Relaxed structures from a DFT study of B on O's site in MgO (Fm-3m)

They can include metastable forms and reference structures, such as a clean host or a free molecule. Learned potentials proposed many of the starting structures, and made any amorphous part.

A periodic cell (BMg39O38, net moment 3 μB), relaxed in HSE06:
78
Lattice="-6.306 4.204 6.306 -6.306 -6.306 4.204 6.306 4.204 6.306" pbc="T T T"
O -2.105 -2.109 2.097
Mg -2.111 -0.015 2.1
O -0.026 -0.026 2.102
Mg -4.199 -4.205 4.078
Mg -6.303 -6.302 4.206
O -4.202 -2.076 4.173
Mg -2.102 -2.107 4.204
Mg -4.202 0.009 4.183
O -2.103 0.004 4.2
Mg 0.005 0.005 4.198
O -4.204 2.096 4.197
Mg -2.113 2.106 4.216
O -0.028 2.104 4.229
Mg 2.102 2.105 4.324
Mg -6.429 -4.204 6.304
B -4.202 -4.204 6.303
O -6.333 -2.076 6.301
O -2.072 -2.076 6.3
Mg -4.202 -1.98 6.3
Mg -6.318 0.009 6.297
O -4.202 0.025 6.297
Mg -2.086 0.009 6.299
O 0.007 0.008 6.305
O -6.297 2.099 6.31
Mg -4.201 2.096 6.295
O -2.105 2.099 6.312
Mg -0.011 2.108 6.314
O 2.105 2.107 6.328
O -4.202 4.177 6.279
O -8.409 -2.102 8.402
Mg -6.302 -2.105 8.401
O -4.202 -2.075 8.429
Mg -2.102 -2.105 8.4
Mg -8.392 -0.005 8.394
O -6.298 0.003 8.396
Mg -4.202 0.006 8.412
O -2.106 0.003 8.398
Mg -0.012 -0.006 8.395
Mg -6.318 2.092 8.41
O -4.201 2.079 8.411
Mg -2.084 2.092 8.411
O 0.008 2.094 8.403
Mg 2.105 2.11 8.398
Mg -4.202 4.083 8.407
O -2.072 4.178 8.407
Mg 0.013 4.189 8.407
O 2.104 4.208 8.397
Mg -8.408 -2.098 10.511
O -6.301 -2.101 10.51
Mg -4.202 -2.085 10.514
O -2.105 -2.101 10.509
O -8.375 -0.002 10.479
Mg -6.291 -0.003 10.491
O -4.2 0.008 10.511
Mg -2.108 -0.003 10.493
O -0.023 -0.001 10.481
O -6.3 2.099 10.508
Mg -4.202 2.095 10.525
O -2.104 2.098 10.508
Mg 0.004 2.099 10.511
O -4.201 4.18 10.534
Mg -2.101 4.207 10.503
O 0.006 4.208 10.506
O -2.074 6.307 10.533
Mg 0.011 6.309 10.521
Mg -8.281 0 12.608
O -6.277 0 12.607
Mg -4.202 0 12.609
O -2.127 0 12.61
Mg -6.294 2.117 12.608
O -4.203 2.097 12.616
Mg -2.112 2.117 12.608
Mg -4.202 4.196 12.616
O -2.105 4.212 12.61
Mg -2.085 6.312 12.618
O -6.3 2.101 14.709
Mg -4.202 2.086 14.703
O -4.202 4.2 14.686

A periodic cell (BMg39O38, charge -1, net moment 2 μB), relaxed in HSE06:
78
Lattice="-6.306 4.204 6.306 -6.306 -6.306 4.204 6.306 4.204 6.306" pbc="T T T"
O -2.121 -2.12 2.101
O -0.083 -0.082 2.101
Mg -2.118 -0.018 2.104
Mg -4.234 -4.24 4.138
Mg -6.302 -6.303 4.207
O -4.203 -2.065 4.162
Mg -2.111 -2.11 4.218
Mg -4.204 -0.003 4.194
O -2.109 0.008 4.2
Mg 0.011 0.013 4.187
O -4.2 2.08 4.184
Mg -2.103 2.106 4.207
O -0.036 2.107 4.239
Mg 2.134 2.143 4.267
O -4.202 4.12 6.221
Mg -6.37 -4.238 6.273
B -4.203 -4.201 6.305
O -6.342 -2.064 6.302
Mg -4.167 -2.036 6.34
O -2.017 -2.015 6.304
Mg -6.314 0.002 6.299
O -4.201 0.014 6.302
Mg -2.081 0.021 6.297
O 0.021 0.023 6.304
O -6.292 2.089 6.318
Mg -4.2 2.086 6.293
O -2.101 2.101 6.309
Mg -0.002 2.114 6.308
O 2.108 2.115 6.32
O 4.199 4.208 6.311
O -8.406 -2.104 8.4
Mg -6.294 -2.109 8.396
Mg -2.103 -2.1 8.402
Mg -8.404 -0.008 8.403
O -6.305 0.005 8.402
Mg -4.206 0.02 8.418
O -2.114 0.018 8.393
Mg -0.017 0 8.388
Mg -6.325 2.085 8.414
O -4.205 2.092 8.409
Mg -2.092 2.104 8.412
O 0.008 2.102 8.399
Mg 2.099 2.101 8.404
Mg -4.239 4.143 8.371
O -2.063 4.171 8.409
Mg 0.003 4.199 8.411
O 2.1 4.211 8.398
O -4.203 -2.013 8.49
O -0.077 0.001 10.43
Mg -8.418 -2.09 10.519
O -6.306 -2.096 10.516
Mg -4.205 -2.078 10.524
O -8.37 0 10.472
Mg -6.303 0.001 10.504
O -4.206 0.027 10.527
Mg -2.117 0.003 10.491
O -6.297 2.099 10.51
Mg -4.202 2.109 10.517
O -2.107 2.107 10.51
Mg 0.011 2.091 10.519
O -4.202 4.172 10.549
Mg -2.11 4.22 10.498
O 0.007 4.204 10.507
Mg 0.018 6.307 10.526
O -2.023 6.31 10.587
Mg -8.342 0.039 12.642
O -6.289 0.005 12.615
Mg -4.203 0.002 12.61
O -2.117 0 12.606
Mg -6.287 2.125 12.607
O -4.199 2.1 12.619
Mg -2.102 2.112 12.607
Mg -4.199 4.21 12.613
O -2.107 4.209 12.618
Mg -2.083 6.311 12.628
O -6.298 2.102 14.706
Mg -4.201 2.083 14.697
O -4.208 4.196 14.697

A periodic cell (BMg39O38, charge -2, net moment 1 μB), relaxed in HSE06:
78
Lattice="-6.306 4.204 6.306 -6.306 -6.306 4.204 6.306 4.204 6.306" pbc="T T T"
O -2.114 -2.111 2.095
O -0.076 -0.073 2.106
Mg -2.103 -0.005 2.105
O -4.202 -2.03 4.121
Mg -6.29 -6.29 4.22
Mg -4.241 -4.234 4.187
Mg -2.122 -2.123 4.224
Mg -4.199 -0.005 4.191
O -2.104 0.006 4.197
Mg 0.023 0.025 4.181
O -4.2 2.072 4.178
Mg -2.101 2.105 4.208
Mg 2.141 2.137 4.218
O -0.064 2.108 4.267
O -4.204 4.088 6.195
Mg -6.321 -4.172 6.267
B -4.203 -4.202 6.304
Mg -4.232 -2.083 6.332
O -6.419 -1.987 6.302
O -2.024 -2.024 6.299
Mg -6.325 0.02 6.301
O -4.207 0.006 6.299
Mg -2.091 0.005 6.292
O 0.015 0.014 6.31
O -6.286 2.093 6.326
Mg -4.197 2.081 6.298
O -2.105 2.085 6.307
Mg -0.003 2.112 6.304
O 2.107 2.117 6.311
O -8.411 -2.104 8.403
Mg -6.287 -2.111 8.387
Mg -2.116 -2.113 8.389
Mg -8.403 -0.005 8.407
O -6.301 0.021 8.404
Mg -4.208 0.026 8.413
O -2.12 0.013 8.385
Mg -0.015 -0.008 8.387
Mg -6.314 2.102 8.419
O -4.199 2.101 8.412
Mg -2.081 2.087 8.41
O 0.024 2.085 8.39
Mg 2.105 2.099 8.398
O -1.987 4.093 8.409
Mg -4.174 4.189 8.379
Mg 0.019 4.186 8.409
O 2.107 4.22 8.385
O -4.202 -1.981 8.516
O -8.341 -0.001 10.444
O -0.111 0 10.397
Mg -8.425 -2.088 10.528
O -6.301 -2.096 10.512
Mg -4.204 -2.08 10.518
O -2.107 -2.094 10.519
Mg -6.305 0.001 10.503
O -4.206 0.035 10.533
Mg -2.119 0.002 10.492
O -6.302 2.1 10.514
Mg -4.206 2.111 10.52
O -2.113 2.103 10.51
Mg 0.014 2.088 10.524
Mg -2.114 4.223 10.493
O 0.013 4.208 10.507
Mg 0.019 6.309 10.526
O -4.204 4.137 10.59
O -1.989 6.311 10.62
Mg -8.391 -0.028 12.648
O -6.296 -0.003 12.613
Mg -4.203 0.002 12.611
O -2.109 0.007 12.608
Mg -6.303 2.112 12.606
O -4.207 2.09 12.632
Mg -2.119 2.125 12.608
Mg -4.204 4.212 12.618
O -2.123 4.225 12.627
Mg -2.084 6.318 12.63
O -6.299 2.099 14.702
Mg -4.202 2.084 14.703
O -4.207 4.194 14.706

A periodic cell (BMg39O38, charge -3), relaxed in HSE06:
78
Lattice="-6.306 4.204 6.306 -6.306 -6.306 4.204 6.306 4.204 6.306" pbc="T T T"
O -2.122 -2.119 2.084
O -0.12 -0.119 2.104
Mg -2.114 -0.012 2.105
O -4.203 -1.983 4.074
Mg -6.281 -6.278 4.23
Mg -4.201 -4.202 4.217
Mg -2.124 -2.128 4.227
Mg -4.202 0.005 4.188
O -2.11 0.01 4.197
Mg 0.025 0.03 4.178
O -4.203 2.071 4.177
Mg -2.114 2.109 4.217
Mg 2.1 2.105 4.188
O -0.121 2.108 4.326
O -4.203 4.079 6.189
Mg -6.292 -4.2 6.302
B -4.203 -4.202 6.305
Mg -4.202 -2.115 6.302
O -6.427 -1.978 6.301
O -1.979 -1.979 6.301
Mg -6.319 0.016 6.293
O -4.203 0.008 6.293
Mg -2.087 0.016 6.294
O 0.022 0.022 6.322
O -6.282 2.088 6.324
Mg -4.202 2.086 6.309
O -2.122 2.088 6.324
Mg -0.013 2.116 6.32
O 2.104 2.116 6.31
O -8.416 -2.105 8.399
Mg -6.28 -2.124 8.379
Mg -2.125 -2.125 8.379
Mg -8.393 -0.009 8.392
O -6.283 0.019 8.387
Mg -4.203 0.021 8.402
O -2.123 0.019 8.387
Mg -0.014 -0.009 8.393
Mg -6.319 2.09 8.417
O -4.203 2.099 8.418
Mg -2.087 2.091 8.418
O 0.023 2.085 8.391
Mg 2.104 2.101 8.387
O -1.979 4.085 8.41
Mg -4.204 4.222 8.407
Mg 0.014 4.193 8.411
O 2.103 4.232 8.373
O -4.203 -1.972 8.523
O -8.284 -0.002 10.385
O -0.122 -0.001 10.387
Mg -8.431 -2.075 10.536
O -6.295 -2.094 10.517
Mg -4.204 -2.086 10.512
O -2.112 -2.095 10.516
Mg -6.291 -0.002 10.495
O -4.202 0.036 10.535
Mg -2.114 -0.002 10.494
O -6.295 2.097 10.513
Mg -4.204 2.102 10.523
O -2.112 2.097 10.513
Mg 0.024 2.077 10.533
Mg -2.125 4.235 10.483
O 0.012 4.214 10.504
Mg 0.014 6.313 10.523
O -4.203 4.09 10.638
O -1.978 6.312 10.631
Mg -8.42 0.001 12.612
O -6.293 0.003 12.611
Mg -4.203 0.002 12.611
O -2.113 0.002 12.611
Mg -6.292 2.118 12.606
O -4.203 2.079 12.644
Mg -2.114 2.118 12.606
Mg -4.203 4.21 12.63
O -2.123 4.226 12.627
Mg -2.086 6.32 12.624
O -6.294 2.099 14.705
Mg -4.202 2.09 14.71
O -4.203 4.195 14.707

A periodic cell (BMg39O38, charge +5), relaxed in DD-RSH-CAM:
78
Lattice="-6.306 4.204 6.306 -6.306 -6.306 4.204 6.306 4.204 6.306" pbc="T T T"
O -2.095 -2.118 2.12
Mg -2.12 -0.017 2.143
O 0.04 0.035 2.131
Mg -4.214 -4.226 3.985
Mg -2.124 -2.144 4.122
O -4.228 -2.162 4.203
O -2.125 -0.057 4.246
Mg -0.058 -0.061 4.208
Mg -4.196 0.051 4.165
O -4.181 2.116 4.215
Mg -2.135 2.105 4.21
O -0.02 2.093 4.167
Mg 1.886 1.903 4.481
Mg -4.432 -1.815 6.096
Mg -6.534 -4.222 6.303
O -6.333 -2.15 6.283
O -0.036 -0.037 6.295
Mg -6.377 0.076 6.278
O -4.209 0.058 6.296
Mg -2.108 0.13 6.289
O -6.353 2.137 6.271
Mg -4.207 2.115 6.29
O -2.109 2.129 6.306
Mg -0.055 2.125 6.347
Mg -2.118 4.176 6.267
O -2.423 -2.417 6.415
O 2.098 2.114 6.355
Mg -6.224 4.203 6.406
Mg 2.093 4.198 6.45
O 4.188 4.19 6.357
B -3.005 -2.988 7.493
O -4.087 -2.415 8.067
O -8.426 -2.097 8.387
Mg -6.419 -2.122 8.377
Mg -8.4 -0.02 8.379
O -6.282 -0.046 8.364
O -2.108 0.015 8.383
Mg -4.211 0.102 8.377
Mg 0.058 0.061 8.352
Mg -6.324 2.076 8.419
O -4.225 2.069 8.405
Mg -2.093 2.097 8.404
O -0.008 2.099 8.409
Mg 2.094 2.101 8.413
Mg -4.207 3.994 8.423
O -2.133 4.206 8.409
Mg 0.049 4.152 8.431
O 2.104 4.186 8.444
Mg -1.76 -1.803 8.743
O -2.415 6.462 10.194
O -4.192 -0.061 10.445
Mg -6.241 -0.031 10.431
O -6.275 -2.111 10.474
O -8.442 -0.021 10.5
O 0.021 -0.025 10.537
O -6.341 2.058 10.537
Mg -4.214 2.067 10.512
O -2.119 2.083 10.497
Mg -0.048 2.074 10.475
Mg -2.12 4.101 10.492
O -4.216 4.201 10.476
O -0.037 4.241 10.505
Mg 0.139 6.311 10.507
O -10.502 -2.053 10.576
Mg -2.148 0.058 10.567
Mg -8.11 -0.2 12.403
O -6.237 -0.003 12.614
Mg -4.186 -0.008 12.612
O -2.161 -0.018 12.619
Mg -6.166 2.089 12.593
O -4.181 2.094 12.582
Mg -2.135 2.115 12.6
Mg -4.19 4.156 12.636
O -2.119 4.253 12.558
Mg -2.115 6.314 12.747
O -6.251 2.091 14.691
Mg -4.171 2.089 14.687
O -4.201 4.197 14.657

A periodic cell (BMg39O38, charge +4, net moment 1 μB), relaxed in DD-RSH-CAM:
78
Lattice="-6.306 4.204 6.306 -6.306 -6.306 4.204 6.306 4.204 6.306" pbc="T T T"
O -2.054 -2.06 2.121
Mg -2.205 0.015 2.107
O 0.241 0.242 2.295
B 0.953 0.96 3.255
O 0.245 1.931 3.958
Mg -4.193 -4.206 4.051
Mg -2.161 -2.17 4.206
O -4.207 -2.137 4.229
Mg -4.224 0.02 4.193
O -2.144 0.014 4.199
O -4.212 2.128 4.188
Mg -2.206 2.115 4.182
Mg 2.317 2.305 4.429
Mg -0.27 -0.263 4.45
Mg -6.538 -3.997 6.107
O -6.288 -2.074 6.286
O -2.119 -2.12 6.293
Mg -4.195 -1.942 6.287
Mg -6.303 0.033 6.287
O -4.202 0.041 6.299
Mg -2.144 0.038 6.348
O 0.001 0.016 6.327
Mg -4.206 2.082 6.258
O -2.06 2.113 6.262
O 2.115 2.118 6.339
O -6.284 2.156 6.345
O 4.245 4.219 6.335
Mg 0.015 2.114 6.403
Mg -3.992 3.991 8.204
O -8.365 -2.122 8.363
O -4.182 -2.083 8.377
Mg -2.051 -2.061 8.382
Mg -6.278 -2.011 8.368
Mg -8.392 0.005 8.387
O -6.309 0.002 8.393
Mg -4.192 0.01 8.401
O -2.094 0.01 8.403
Mg -0.003 0.01 8.401
Mg -6.286 2.007 8.418
O -4.19 2.082 8.406
Mg -2.048 2.076 8.416
O 0.014 2.11 8.418
Mg 2.115 2.123 8.413
O -2.068 4.227 8.395
Mg 0.034 4.208 8.4
O 2.093 4.207 8.411
O -4.382 4.459 10.272
Mg -8.35 -2.101 10.443
O -10.497 -2.08 10.484
O -6.283 -2.134 10.452
Mg -4.206 -2.058 10.545
O -8.425 -0.019 10.522
Mg -6.291 -0.021 10.497
O -4.201 -0.012 10.493
Mg -2.138 -0.006 10.463
O 0.019 0.008 10.493
Mg -4.201 2.003 10.496
O -6.299 2.065 10.506
O -2.129 2.148 10.495
Mg 0.021 2.149 10.473
Mg -1.992 4.237 10.487
O 0.022 4.229 10.509
O -2.067 6.325 10.486
Mg 0.035 6.323 10.511
Mg -8.244 0.007 12.594
O -6.266 -0.001 12.595
Mg -4.215 0.012 12.599
O -2.142 0.012 12.6
O -4.21 2.166 12.557
Mg -2.152 2.178 12.58
O -2.122 4.247 12.568
Mg -6.276 2.063 12.653
Mg -4.201 4.238 12.697
Mg -2.035 6.338 12.668
O -6.285 2.117 14.695
Mg -4.188 2.107 14.68
O -4.182 4.215 14.691
Mg -6.285 2.126 16.716

A periodic cell (BMg39O38, charge +3), relaxed in DD-RSH-CAM:
78
Lattice="-6.306 4.204 6.306 -6.306 -6.306 4.204 6.306 4.204 6.306" pbc="T T T"
O -2.061 -2.067 2.118
Mg -2.165 0.017 2.117
O 0.181 0.181 2.316
B 1.045 1.048 3.156
O 0.181 1.895 4.015
Mg -4.197 -4.212 4.079
Mg -2.146 -2.154 4.212
O -4.208 -2.137 4.227
Mg -4.214 0.012 4.191
O -2.142 -0.005 4.211
O -4.203 2.118 4.185
Mg -2.166 2.101 4.178
Mg -0.205 -0.197 4.396
Mg 2.307 2.298 4.392
Mg -6.5 -4.003 6.109
O -6.301 -2.063 6.286
O -2.125 -2.13 6.304
Mg -4.202 -1.979 6.299
Mg -6.305 0.034 6.291
O -4.204 0.027 6.299
Mg -2.132 0.02 6.333
O -0.01 0.001 6.332
Mg -4.197 2.08 6.259
O -2.062 2.108 6.265
O 2.123 2.126 6.328
O -6.282 2.152 6.341
O 4.245 4.222 6.332
Mg 0.021 2.101 6.359
Mg -3.996 4.026 8.208
O -8.359 -2.118 8.368
O -4.183 -2.07 8.397
Mg -2.05 -2.059 8.39
Mg -6.277 -2.021 8.372
Mg -8.394 0.011 8.389
O -6.306 0.012 8.395
Mg -4.193 0.018 8.402
O -2.096 0.012 8.4
Mg -0.001 0.008 8.396
Mg -6.283 2.047 8.427
O -4.18 2.092 8.398
Mg -2.046 2.08 8.404
O 0.023 2.109 8.404
Mg 2.121 2.123 8.408
O -2.057 4.213 8.393
Mg 0.037 4.205 8.393
O 2.105 4.211 8.408
O -4.416 4.392 10.329
Mg -8.351 -2.105 10.445
O -10.494 -2.095 10.471
O -6.283 -2.127 10.454
Mg -4.199 -2.055 10.541
O -8.423 -0.019 10.524
Mg -6.29 -0.008 10.498
O -4.198 0.004 10.495
Mg -2.132 0.008 10.466
O 0.01 0.013 10.479
Mg -4.211 2.049 10.495
O -6.313 2.069 10.518
O -2.122 2.153 10.492
Mg 0.02 2.151 10.467
Mg -2.013 4.238 10.489
O 0.021 4.228 10.505
O -2.06 6.325 10.504
Mg 0.033 6.322 10.51
Mg -8.278 -0.003 12.606
O -6.278 -0.002 12.598
Mg -4.21 0.017 12.597
O -2.129 0.02 12.592
Mg -6.286 2.075 12.639
O -4.207 2.157 12.568
Mg -2.144 2.17 12.584
O -2.123 4.244 12.571
Mg -4.212 4.238 12.664
Mg -2.042 6.334 12.66
O -6.282 2.112 14.697
Mg -4.181 2.102 14.681
O -4.185 4.214 14.692
Mg -6.283 2.126 16.737

A periodic cell (BMg39O38, charge +2, net moment 1 μB), relaxed in DD-RSH-CAM:
78
Lattice="-6.306 4.204 6.306 -6.306 -6.306 4.204 6.306 4.204 6.306" pbc="T T T"
O -2.065 -2.066 2.092
Mg -2.131 0.021 2.119
O 0.067 0.069 2.382
B 0.947 0.941 3.245
Mg -4.164 -4.17 4.128
O 0.081 1.823 4.115
Mg -2.149 -2.152 4.19
O -4.208 -2.061 4.151
Mg -4.207 0.018 4.184
O -2.169 -0.009 4.223
O -4.192 2.122 4.18
Mg -2.13 2.089 4.175
Mg 2.28 2.272 4.291
Mg -0.258 -0.255 4.46
Mg -6.398 -4.022 6.134
O -6.294 -2.061 6.29
O -2.051 -2.053 6.303
Mg -4.16 -2.029 6.264
Mg -6.287 0.036 6.293
O -4.204 0.032 6.304
Mg -4.191 2.104 6.268
O -2.069 2.112 6.271
Mg 0.022 2.089 6.329
O 2.124 2.123 6.294
O -6.28 2.154 6.328
Mg -2.143 0.024 6.354
O -0.012 -0.005 6.374
Mg -4.018 4.121 8.226
O -8.354 -2.121 8.364
O -4.188 -2.071 8.401
Mg -2.055 -2.056 8.39
Mg -6.275 -2.005 8.372
Mg -8.385 0.021 8.377
O -6.285 0.025 8.379
Mg -4.191 0.026 8.399
O -2.098 0.025 8.416
Mg 0.013 0.017 8.406
Mg -6.285 2.084 8.428
O -4.182 2.125 8.393
Mg -2.062 2.103 8.4
O 0.017 2.12 8.393
Mg 2.123 2.134 8.39
O -2.059 4.218 8.395
Mg 0.031 4.218 8.383
O 2.111 4.231 8.383
Mg -8.347 -2.097 10.441
O -6.276 -2.13 10.449
O -8.363 -0.016 10.447
O -4.484 4.282 10.431
O -10.494 -2.087 10.469
Mg -4.186 -2.066 10.52
O -2.052 -2.08 10.526
Mg -6.294 -0.007 10.493
O -4.198 0.014 10.492
Mg -2.122 0.017 10.481
O 0.008 0.012 10.481
O -6.321 2.036 10.53
Mg -4.221 2.083 10.491
O -2.116 2.159 10.492
Mg 0.028 2.154 10.463
Mg -2 4.236 10.49
O 0.025 4.235 10.504
O -2.062 6.318 10.505
Mg 0.032 6.321 10.501
Mg -8.334 0.036 12.568
O -6.281 -0.005 12.602
Mg -4.194 0.017 12.59
O -2.09 0.023 12.588
O -4.198 2.14 12.579
Mg -2.121 2.151 12.582
Mg -4.219 4.233 12.637
O -2.116 4.237 12.567
Mg -2.055 6.335 12.634
Mg -6.284 2.062 12.655
O -6.278 2.109 14.705
Mg -4.173 2.113 14.684
O -4.178 4.219 14.691
Mg -6.28 2.124 16.728

A periodic cell (BMg39O38, charge +1, net moment 2 μB), relaxed in DD-RSH-CAM:
78
Lattice="-6.306 4.204 6.306 -6.306 -6.306 4.204 6.306 4.204 6.306" pbc="T T T"
O -2.102 -2.107 2.117
Mg -2.119 -0.014 2.107
O 0.023 0.027 2.097
Mg -4.24 -4.242 4.018
O -4.21 -2.129 4.225
Mg -2.111 -2.114 4.22
Mg -4.205 0.015 4.187
O -2.103 0.002 4.201
Mg 0.011 0.017 4.185
O -4.202 2.1 4.198
Mg -2.117 2.108 4.214
O 0.027 2.115 4.174
Mg 2.14 2.145 4.388
Mg -6.495 -4.168 6.268
B -4.203 -4.202 6.305
O -6.336 -2.071 6.303
O -2.123 -2.124 6.308
Mg -4.238 -1.917 6.334
Mg -6.332 0.026 6.301
O -4.207 0.036 6.301
Mg -2.087 0.02 6.293
O 0.002 0.009 6.288
O -6.3 2.109 6.322
Mg -4.202 2.087 6.285
O -2.093 2.106 6.302
Mg -0.009 2.111 6.318
O 2.106 2.114 6.34
O -4.204 4.175 6.278
Mg -2.099 4.204 6.305
O 4.202 4.207 6.314
O -8.408 -2.1 8.405
Mg -6.307 -2.097 8.406
O -4.202 -2.068 8.433
Mg -2.097 -2.101 8.406
Mg -8.397 -0.004 8.393
O -6.312 0.001 8.409
Mg -4.204 0.02 8.426
O -2.105 -0.003 8.389
Mg -0.023 -0.005 8.379
Mg -6.319 2.087 8.418
O -4.199 2.071 8.411
Mg -2.073 2.081 8.41
O 0.011 2.091 8.409
Mg 2.104 2.109 8.398
Mg -4.168 4.023 8.377
O -2.07 4.178 8.408
Mg 0.026 4.177 8.409
O 2.105 4.197 8.414
O -6.304 -2.1 10.51
Mg -4.204 -2.072 10.533
Mg -0.003 -2.098 10.509
O -8.433 -0.008 10.537
Mg -6.288 -0.001 10.497
O -4.204 0.007 10.513
Mg -2.125 0 10.482
O -0.03 0 10.479
O -6.303 2.104 10.51
Mg -4.201 2.091 10.524
O -2.107 2.104 10.508
Mg -0.003 2.102 10.51
O -4.196 4.236 10.486
Mg -2.096 4.208 10.507
O 0.007 4.207 10.509
O -2.07 6.311 10.538
Mg 0.025 6.311 10.535
Mg -8.216 -0.032 12.647
O -6.263 -0.001 12.612
Mg -4.203 0.002 12.61
O -2.143 0.005 12.609
Mg -6.287 2.121 12.604
O -4.204 2.114 12.603
Mg -2.126 2.134 12.607
Mg -4.204 4.202 12.619
O -2.111 4.22 12.608
Mg -2.077 6.316 12.638
O -6.302 2.104 14.703
Mg -4.202 2.077 14.688
O -4.206 4.197 14.677

A periodic cell (BMg39O38, net moment 3 μB), relaxed in DD-RSH-CAM:
78
Lattice="-6.306 4.204 6.306 -6.306 -6.306 4.204 6.306 4.204 6.306" pbc="T T T"
O -2.106 -2.11 2.097
Mg -2.113 -0.018 2.1
O -0.032 -0.033 2.101
Mg -4.202 -4.207 4.072
Mg -6.301 -6.301 4.206
O -4.202 -2.071 4.164
Mg -2.102 -2.107 4.206
Mg -4.202 0.01 4.181
O -2.104 0.003 4.199
Mg 0.004 0.006 4.196
O -4.201 2.094 4.196
Mg -2.112 2.104 4.218
O -0.032 2.104 4.234
Mg 2.104 2.106 4.33
Mg -6.436 -4.204 6.303
B -4.202 -4.204 6.303
O -6.338 -2.069 6.301
O -2.065 -2.069 6.301
Mg -4.202 -1.974 6.299
Mg -6.32 0.012 6.298
O -4.202 0.019 6.297
Mg -2.083 0.012 6.297
O 0.008 0.009 6.305
O -6.298 2.1 6.312
Mg -4.202 2.089 6.293
O -2.106 2.1 6.312
Mg -0.014 2.108 6.315
O 2.104 2.108 6.322
O -4.201 4.167 6.273
O -8.41 -2.103 8.402
Mg -6.302 -2.106 8.4
O -4.202 -2.065 8.435
Mg -2.103 -2.106 8.399
Mg -8.389 -0.005 8.392
O -6.298 0.002 8.396
Mg -4.202 0.013 8.415
O -2.106 0.002 8.396
Mg -0.014 -0.005 8.393
Mg -6.321 2.09 8.41
O -4.202 2.084 8.411
Mg -2.084 2.09 8.41
O 0.008 2.094 8.403
Mg 2.104 2.112 8.392
Mg -4.202 4.076 8.409
O -2.065 4.171 8.407
Mg 0.015 4.187 8.406
O 2.104 4.209 8.396
Mg -8.408 -2.097 10.512
O -6.3 -2.1 10.51
Mg -4.201 -2.081 10.516
O -2.104 -2.1 10.51
O -8.372 -0.002 10.473
Mg -6.292 -0.001 10.489
O -4.202 0.009 10.512
Mg -2.113 -0.001 10.489
O -0.032 -0.002 10.474
O -6.3 2.099 10.509
Mg -4.202 2.093 10.527
O -2.104 2.1 10.508
Mg 0.005 2.097 10.512
O -4.202 4.174 10.544
Mg -2.102 4.21 10.502
O 0.006 4.207 10.505
O -2.065 6.308 10.54
Mg 0.015 6.308 10.524
Mg -8.273 0 12.608
O -6.279 0 12.609
Mg -4.202 0 12.609
O -2.125 0 12.609
Mg -6.291 2.12 12.608
O -4.202 2.097 12.617
Mg -2.112 2.12 12.608
Mg -4.202 4.194 12.622
O -2.105 4.213 12.611
Mg -2.084 6.312 12.621
O -6.3 2.101 14.708
Mg -4.202 2.082 14.702
O -4.202 4.198 14.692

A periodic cell (BMg39O38, charge -1, net moment 2 μB), relaxed in DD-RSH-CAM:
78
Lattice="-6.306 4.204 6.306 -6.306 -6.306 4.204 6.306 4.204 6.306" pbc="T T T"
O -2.118 -2.118 2.096
O -0.086 -0.084 2.102
Mg -2.117 -0.018 2.104
Mg -4.237 -4.24 4.121
Mg -6.305 -6.303 4.204
O -4.205 -2.059 4.158
Mg -2.112 -2.111 4.214
Mg -4.202 0 4.189
O -2.107 0.008 4.2
Mg 0.012 0.014 4.191
O -4.202 2.083 4.184
Mg -2.103 2.107 4.209
O -0.04 2.108 4.242
Mg 2.138 2.143 4.284
O -4.203 4.117 6.219
Mg -6.388 -4.237 6.269
B -4.203 -4.202 6.305
O -6.349 -2.056 6.302
Mg -4.167 -2.018 6.34
O -2.013 -2.013 6.303
Mg -6.317 0.004 6.299
O -4.201 0.019 6.3
Mg -2.081 0.019 6.298
O 0.019 0.021 6.309
O -6.293 2.088 6.317
Mg -4.202 2.088 6.292
O -2.104 2.096 6.309
Mg -0.005 2.113 6.306
O 2.107 2.113 6.323
O 0.004 4.209 6.313
O 4.198 4.209 6.313
O -8.41 -2.103 8.398
Mg -6.297 -2.107 8.396
Mg -2.101 -2.1 8.405
Mg -8.401 -0.006 8.405
O -6.302 0.01 8.402
Mg -4.204 0.018 8.419
O -2.112 0.018 8.394
Mg -0.016 0 8.392
Mg -6.325 2.088 8.413
O -4.204 2.087 8.411
Mg -2.089 2.103 8.411
O 0.01 2.101 8.397
Mg 2.102 2.104 8.404
Mg -4.239 4.124 8.371
O -2.058 4.163 8.408
Mg 0.003 4.196 8.41
O 2.101 4.213 8.393
O -4.203 -2.01 8.492
O -0.082 0.001 10.426
Mg -8.415 -2.093 10.518
Mg -4.203 -2.08 10.52
O -8.365 -0.002 10.469
Mg -6.303 0 10.502
O -4.205 0.023 10.527
Mg -2.115 0.003 10.49
O -6.299 2.098 10.511
Mg -4.203 2.107 10.522
O -2.109 2.106 10.51
Mg 0.009 2.093 10.518
Mg -2.109 4.218 10.498
O 0.01 4.205 10.507
Mg 0.015 6.308 10.527
O -4.202 4.166 10.553
O -2.018 6.31 10.591
Mg -8.324 0.037 12.646
O -6.285 0.004 12.614
Mg -4.203 0.003 12.61
O -2.121 0.001 12.607
Mg -6.289 2.125 12.608
O -4.201 2.098 12.624
Mg -2.103 2.115 12.606
Mg -4.201 4.207 12.613
O -2.11 4.21 12.62
Mg -2.084 6.311 12.625
O -6.297 2.102 14.705
Mg -4.203 2.085 14.701
O -4.206 4.198 14.694
